Relaxed structures: Mg2Cd2HgTe5

Biaxial strain was applied to Mg2Cd2HgTe5 in the (001) plane. Positive strain is tensile. Indices refer to the conventional cell of the ordered crystal (Cm). The atoms and the rest of the lattice relaxed, so that the only stress is the imposed one.

Mg2Cd2HgTe5 (Cm), relaxed in PBEsol (VASP):
{"group": "Cm", "cell": {"a": 15.15, "b": 4.593, "c": 11.217, "beta": 119.54}, "sites": [["Cd", "2a", 0.0004, 0, 0.0006], ["Cd", "2a", 0.3006, 0.5, 0.1995], ["Hg", "2a", 0.3997, 0, 0.6001], ["Mg", "2a", 0.0989, 0.5, 0.4003], ["Mg", "2a", 0.1983, 0, 0.7982], ["Te", "2a", 0.0026, 0, 0.2531], ["Te", "2a", 0.102, 0.5, 0.6507], ["Te", "2a", 0.2006, 0, 0.0481], ["Te", "2a", 0.2982, 0.5, 0.4484], ["Te", "2a", 0.3987, 0, 0.851]]}

Mg2Cd2HgTe5 (Cm), -2% biaxial strain in the (001) plane, relaxed in r2SCAN (VASP):
{"group": "Cm", "cell": {"a": 14.956, "b": 4.531, "c": 11.358, "beta": 117.72}, "sites": [["Cd", "2a", 0.3002, 0.5, 0.2003], ["Cd", "2a", 0.4999, 0.5, 0.0017], ["Hg", "2a", 0.3997, 0, 0.6015], ["Mg", "2a", 0.0981, 0.5, 0.4014], ["Mg", "2a", 0.1971, 0, 0.7978], ["Te", "2a", 0.0044, 0, 0.2541], ["Te", "2a", 0.1038, 0.5, 0.6499], ["Te", "2a", 0.2015, 0, 0.0455], ["Te", "2a", 0.2975, 0.5, 0.4476], ["Te", "2a", 0.3978, 0, 0.8502]]}

Mg2Cd2HgTe5 (Cm), -2% biaxial strain in the (001) plane, relaxed in PBEsol (VASP):
{"group": "Cm", "cell": {"a": 14.848, "b": 4.501, "c": 11.285, "beta": 117.72}, "sites": [["Cd", "2a", 0.3, 0.5, 0.2011], ["Cd", "2a", 0.4999, 0.5, 0.0009], ["Hg", "2a", 0.3996, 0, 0.6014], ["Mg", "2a", 0.0977, 0.5, 0.4004], ["Mg", "2a", 0.1975, 0, 0.7989], ["Te", "2a", 0.0031, 0, 0.2516], ["Te", "2a", 0.1032, 0.5, 0.6496], ["Te", "2a", 0.2018, 0, 0.0477], ["Te", "2a", 0.2985, 0.5, 0.4484], ["Te", "2a", 0.3989, 0, 0.8501]]}

Mg2Cd2HgTe5 (Cm), -1% biaxial strain in the (001) plane, relaxed in r2SCAN (VASP):
{"group": "Cm", "cell": {"a": 15.108, "b": 4.577, "c": 11.324, "beta": 118.61}, "sites": [["Cd", "2a", 0.0001, 0, 0.0015], ["Cd", "2a", 0.3005, 0.5, 0.1996], ["Hg", "2a", 0.3999, 0, 0.6009], ["Mg", "2a", 0.0987, 0.5, 0.4012], ["Mg", "2a", 0.1975, 0, 0.7975], ["Te", "2a", 0.0041, 0, 0.2549], ["Te", "2a", 0.1033, 0.5, 0.6504], ["Te", "2a", 0.2008, 0, 0.0457], ["Te", "2a", 0.2973, 0.5, 0.4478], ["Te", "2a", 0.3977, 0, 0.8506]]}

Mg2Cd2HgTe5 (Cm), -1% biaxial strain in the (001) plane, relaxed in PBEsol (VASP):
{"group": "Cm", "cell": {"a": 14.999, "b": 4.547, "c": 11.248, "beta": 118.61}, "sites": [["Cd", "2a", 0.0001, 0, 0.0007], ["Cd", "2a", 0.3004, 0.5, 0.2002], ["Hg", "2a", 0.3996, 0, 0.6007], ["Mg", "2a", 0.0983, 0.5, 0.4004], ["Mg", "2a", 0.1979, 0, 0.7985], ["Te", "2a", 0.0028, 0, 0.2524], ["Te", "2a", 0.1025, 0.5, 0.6502], ["Te", "2a", 0.2012, 0, 0.0479], ["Te", "2a", 0.2983, 0.5, 0.4484], ["Te", "2a", 0.3988, 0, 0.8506]]}

Mg2Cd2HgTe5 (Cm), +1% biaxial strain in the (001) plane, relaxed in r2SCAN (VASP):
{"group": "Cm", "cell": {"a": 15.414, "b": 4.67, "c": 11.272, "beta": 120.49}, "sites": [["Cd", "2a", 0.0006, 0, 0.001], ["Cd", "2a", 0.301, 0.5, 0.1985], ["Hg", "2a", 0.4002, 0, 0.5998], ["Mg", "2a", 0.0995, 0.5, 0.4009], ["Mg", "2a", 0.1981, 0, 0.7969], ["Te", "2a", 0.0037, 0, 0.2561], ["Te", "2a", 0.1025, 0.5, 0.6513], ["Te", "2a", 0.1999, 0, 0.0462], ["Te", "2a", 0.297, 0.5, 0.4479], ["Te", "2a", 0.3975, 0, 0.8513]]}

Mg2Cd2HgTe5 (Cm), +1% biaxial strain in the (001) plane, relaxed in PBEsol (VASP):
{"group": "Cm", "cell": {"a": 15.302, "b": 4.639, "c": 11.191, "beta": 120.51}, "sites": [["Cd", "2a", 0.0006, 0, 0.0005], ["Cd", "2a", 0.3008, 0.5, 0.1988], ["Hg", "2a", 0.3999, 0, 0.5995], ["Mg", "2a", 0.0993, 0.5, 0.4003], ["Mg", "2a", 0.1986, 0, 0.7979], ["Te", "2a", 0.0023, 0, 0.2538], ["Te", "2a", 0.1016, 0.5, 0.6512], ["Te", "2a", 0.2001, 0, 0.0482], ["Te", "2a", 0.298, 0.5, 0.4484], ["Te", "2a", 0.3987, 0, 0.8513]]}

Mg2Cd2HgTe5 (Cm), +2% biaxial strain in the (001) plane, relaxed in r2SCAN (VASP):
{"group": "Cm", "cell": {"a": 15.567, "b": 4.716, "c": 11.252, "beta": 121.47}, "sites": [["Cd", "2a", 0.0008, 0, 0.0008], ["Cd", "2a", 0.3012, 0.5, 0.1981], ["Hg", "2a", 0.4004, 0, 0.5992], ["Mg", "2a", 0.0998, 0.5, 0.4008], ["Mg", "2a", 0.1984, 0, 0.7968], ["Te", "2a", 0.0035, 0, 0.2566], ["Te", "2a", 0.1022, 0.5, 0.6518], ["Te", "2a", 0.1995, 0, 0.0464], ["Te", "2a", 0.2968, 0.5, 0.4479], ["Te", "2a", 0.3974, 0, 0.8515]]}

Mg2Cd2HgTe5 (Cm), +2% biaxial strain in the (001) plane, relaxed in PBEsol (VASP):
{"group": "Cm", "cell": {"a": 15.454, "b": 4.685, "c": 11.17, "beta": 121.52}, "sites": [["Cd", "2a", 0.0008, 0, 0.0004], ["Cd", "2a", 0.3009, 0.5, 0.1982], ["Hg", "2a", 0.4001, 0, 0.599], ["Mg", "2a", 0.0997, 0.5, 0.4002], ["Mg", "2a", 0.1989, 0, 0.7976], ["Te", "2a", 0.0021, 0, 0.2544], ["Te", "2a", 0.1013, 0.5, 0.6517], ["Te", "2a", 0.1996, 0, 0.0483], ["Te", "2a", 0.2979, 0.5, 0.4484], ["Te", "2a", 0.3986, 0, 0.8516]]}

Mg2Cd2HgTe5 (Cm), +2% biaxial strain in the (001) plane, other dimensions held, relaxed in r2SCAN (VASP):
{"group": "Cm", "cell": {"a": 15.566, "b": 4.716, "c": 11.351, "beta": 120.02}, "sites": [["Cd", "2a", 0.0006, 0, 0.0006], ["Cd", "2a", 0.3008, 0.5, 0.1984], ["Hg", "2a", 0.4002, 0, 0.5995], ["Mg", "2a", 0.0994, 0.5, 0.4004], ["Mg", "2a", 0.1983, 0, 0.7969], ["Te", "2a", 0.0033, 0, 0.2557], ["Te", "2a", 0.1024, 0.5, 0.6514], ["Te", "2a", 0.2, 0, 0.0468], ["Te", "2a", 0.2973, 0.5, 0.4485], ["Te", "2a", 0.3978, 0, 0.8516]]}

Mg2Cd2HgTe5 (Cm), +2% biaxial strain in the (001) plane, other dimensions held, relaxed in PBEsol (VASP):
{"group": "Cm", "cell": {"a": 15.453, "b": 4.685, "c": 11.272, "beta": 120.03}, "sites": [["Cd", "2a", 0.0007, 0, 0.0001], ["Cd", "2a", 0.3006, 0.5, 0.1988], ["Hg", "2a", 0.4, 0, 0.5994], ["Mg", "2a", 0.0992, 0.5, 0.3996], ["Mg", "2a", 0.1988, 0, 0.7978], ["Te", "2a", 0.0017, 0, 0.2533], ["Te", "2a", 0.1014, 0.5, 0.6512], ["Te", "2a", 0.2002, 0, 0.0489], ["Te", "2a", 0.2985, 0.5, 0.4492], ["Te", "2a", 0.3991, 0, 0.8517]]}
